Relaxed structures: Ni3Cu4

Films of Ni3Cu4 with (100) faces were cut to different thicknesses. Each has the bulk's composition, and bare surfaces. Indices refer to the conventional cell of the ordered crystal (C2/m). On the cubic axes of the simpler crystal in which Ni and Cu aren't told apart, (100) is of the type {221}. The in-plane lattice was held at the bulk's, and all atoms relaxed.

Ni3Cu4 (C2/m), relaxed in PBEsol (VASP):
{"group": "C2/m", "cell": {"a": 8.263, "b": 2.479, "c": 7.458, "beta": 95.89}, "sites": [["Cu", "4i", 0.1415, 0.5, 0.5696], ["Cu", "4i", 0.214, 0, 0.8568], ["Ni", "2b", 0, 0.5, 0], ["Ni", "4i", 0.0707, 0, 0.2808]]}

The (100) surface of Ni3Cu4 (C2/m), 4.1 Å film, spin-polarized, relaxed in PBEsol (VASP):
7
Lattice="2.4793 0 0 0 7.4579 0 0 0 16.5183" pbc="T T F"
Cu 1.24 0.807 6.574
Cu 0 2.918 7.096
Ni 1.24 4.995 7.702
Ni 0 7.034 8.259
Ni 1.24 1.616 8.816
Cu 0 3.693 9.422
Cu 1.24 5.803 9.944

The (100) surface of Ni3Cu4 (C2/m), 8.2 Å film, relaxed in PBEsol (VASP):
14
Lattice="2.4793 0 0 0 7.4579 0 0 0 20.6281" pbc="T T F"
Cu 1.24 0.818 6.587
Cu 0 2.933 7.1
Ni 1.24 5 7.697
Ni 0 6.997 8.242
Ni 1.24 1.609 8.833
Cu 0 3.715 9.426
Cu 1.24 5.787 10.028
Cu 0 0.399 10.6
Cu 1.24 2.471 11.202
Ni 0 4.577 11.795
Ni 1.24 6.648 12.386
Ni 0 1.186 12.931
Cu 1.24 3.253 13.528
Cu 0 5.368 14.041

The (100) surface of Ni3Cu4 (C2/m), 12.3 Å film, relaxed in PBEsol (VASP):
21
Lattice="2.4793 0 0 0 7.4579 0 0 0 24.7379" pbc="T T F"
Cu 1.24 0.823 6.593
Cu 0 2.936 7.1
Ni 1.24 5.006 7.693
Ni 0 7.001 8.244
Ni 1.24 1.61 8.844
Cu 0 3.718 9.419
Cu 1.24 5.786 10.026
Cu 0 0.4 10.608
Cu 1.24 2.486 11.2
Ni 0 4.573 11.796
Ni 1.24 6.61 12.369
Ni 0 1.19 12.942
Cu 1.24 3.277 13.538
Cu 0 5.363 14.13
Cu 1.24 7.435 14.712
Cu 0 2.045 15.319
Ni 1.24 4.152 15.894
Ni 0 6.219 16.494
Ni 1.24 0.757 17.045
Cu 0 2.827 17.637
Cu 1.24 4.94 18.145
